Na8Ba2Bi3Sb (Pm)

This crystal was modelled from Li4BaBi2 (R-3m) by replacing 25% of the Bi by Sb in an ordered pattern, then replacing Li by Na.

VASP relaxed the cell in PBEsol, with PBE PAW potentials (Na_pv, Sb, Ba_sv_GW, Bi_d), a 520 eV cutoff, Gaussian smearing of 0.1 eV. That geometry also served for the hybrid HSE06 (VASP). A copy was also relaxed with the machine-learned potential PET-MAD-S 1.6.

Computing times, on virtual CPUs of a shared Intel Xeon server
Method | k-points | One run
PBEsol (VASP) | 7×4×4 | 3.8 min on 8 CPUs
r2SCAN (VASP) | 7×4×4 | 7 min on 8 CPUs
HSE06 (VASP) | 4×3×2 | 21 min on 16 CPUs
PET-MAD-S 1.6 | n/a | under 1 s on 1 CPU
One run is the wall time to compute the 14-atom cell from scratch, at fixed geometry with those k-points, plus any analysis of its bands, orbitals and charges, which differs between methods.

An atom moved by 1.2 Å as the cell relaxed, so its bonds may not be those that it was built with. Spin-orbit coupling is left out of the properties listed below, though the crystal holds Bi and Sb.

The crystal is monoclinic (Pm). Its primitive cell in fractional coordinates:
a, b, c = 5.287, 9.385, 9.514 Å; α, β, γ = 70.7°, 90°, 90°
Na 0.5 0.3912 0.4083
Na 0 0.8356 0.4088
Na 0.5 0.6635 0.5903
Na 0 0.1077 0.5959
Na 0 0.618 0.1708
Na 0.5 0.0717 0.3144
Na 0 0.4245 0.6873
Na 0.5 0.8861 0.8261
Ba 0 0.041 0.006
Ba 0.5 0.4603 0.9907
Sb 0.5 0.237 0.76
Bi 0 0.7264 0.775
Bi 0.5 0.7735 0.2241
Bi 0 0.2635 0.2423

At 0 K, PET-MAD-S 1.6 finds no imaginary vibration in a supercell of 28 atoms.

Property | PBEsol | HSE06 | PET-MAD-S 1.6
Band gap (eV) | 0.27 | 0.81 | n/a
Formation energy (eV/atom) | −0.563 | n/a | −0.730
Volume per atom (Å³) | 31.83 | n/a | 32.46
Bulk modulus (GPa) | n/a | n/a | 20

The PBEsol gap is so narrow that the bands may be crossed or inverted.